Computed properties of AuAg2Cu3 (Fmm2)

AuAg2Cu3 was derived from AuAg2In3 (Fmm2; itself made from AgIn2 by substitution) by replacing In by Cu.

Method
We optimised the atoms and lattice with plane-wave PBEsol in VASP, keeping the symmetry. For comparison we relaxed it with the machine-learned potential MACE-MPA-0.

Computing times, on virtual CPUs of a shared server
Method | k-points | One run
PBEsol (VASP) | 8×8×8 | 2.5 min on 1 CPU
LAK (VASP) | 8×8×8 | 5.8 min on 4 CPUs
MACE-MPA-0 | n/a | under 1 s on 1 CPU
One run is the wall time to compute the 6-atom cell from scratch, at fixed geometry with those k-points, plus any analysis of its bands, orbitals and charges, which differs between methods.

The cell's proportions changed by 36% as it relaxed. A machine-learned potential finds that this structure, once disturbed, distorts and gains at least 189 meV per atom. The density of states is a broadened average over interpolated bands, and can be 20% or more from the value at the Fermi level itself. In a related crystal, the density of states at E_F still moved on a denser k-mesh.

Structure
The crystal is orthorhombic, Fmm2 (No. 42), with a = 5.169 Å, b = 9.930 Å, c = 7.159 Å. Its sites are Ag 8b (1/4, 1/4, 0.255); Cu 8c (0, 0.384, 0.004), 4a (0, 0, 0.812); Au 4a (0, 0, 0.169).

Stability
At 0 K, MACE-MPA-0 finds it unstable, with imaginary vibration at the zone centre (down to 89i cm⁻¹). In PBEsol it is unstable against its elements.

Properties
Property | Method and value
Formation energy (eV/atom) | PBEsol gives 0.260, MACE-MPA-0 gives 0.235
Volume per atom (Å³) | PBEsol gives 15.31, MACE-MPA-0 gives 16.43
Density of states at E_F (states/eV per atom) | PBEsol gives 0.27

It has no band gap in PBEsol.